Relaxed structures: CaMgTe2

Biaxial strain was applied to CaMgTe2 in the (0001) plane. Positive strain is tensile. The atoms and the rest of the lattice relaxed, so that the only stress is the imposed one.

CaMgTe2 (P3m1), +1.2% biaxial strain in the (0001) plane, relaxed in PBEsol (VASP):
{"group": "P3m1", "cell": {"a": 4.796, "c": 7.717}, "sites": [["Ca", "1c", "2/3", "1/3", 0.9968], ["Mg", "1a", 0, 0, 0.4945], ["Te", "1a", 0, 0, 0.8544], ["Te", "1c", "2/3", "1/3", 0.3943]]}

CaMgTe2 (P3m1), +2.4% biaxial strain in the (0001) plane, relaxed in PBEsol (VASP):
{"group": "P3m1", "cell": {"a": 4.853, "c": 7.577}, "sites": [["Ca", "1c", "2/3", "1/3", 0.9923], ["Mg", "1a", 0, 0, 0.4919], ["Te", "1a", 0, 0, 0.8586], ["Te", "1c", "2/3", "1/3", 0.3971]]}

CaMgTe2 (P3m1), +3.6% biaxial strain in the (0001) plane, relaxed in PBEsol (VASP):
{"group": "P3m1", "cell": {"a": 4.91, "c": 7.391}, "sites": [["Ca", "1c", "2/3", "1/3", 0.9858], ["Mg", "1a", 0, 0, 0.4886], ["Te", "1a", 0, 0, 0.8646], ["Te", "1c", "2/3", "1/3", 0.401]]}

CaMgTe2 (P3m1), +3.6% biaxial strain in the (0001) plane, other dimensions held, relaxed in PBEsol (VASP):
{"group": "P3m1", "cell": {"a": 4.91, "c": 7.836}, "sites": [["Ca", "1c", "2/3", "1/3", 0.994], ["Mg", "1a", 0, 0, 0.4963], ["Te", "1a", 0, 0, 0.8562], ["Te", "1c", "2/3", "1/3", 0.3935]]}
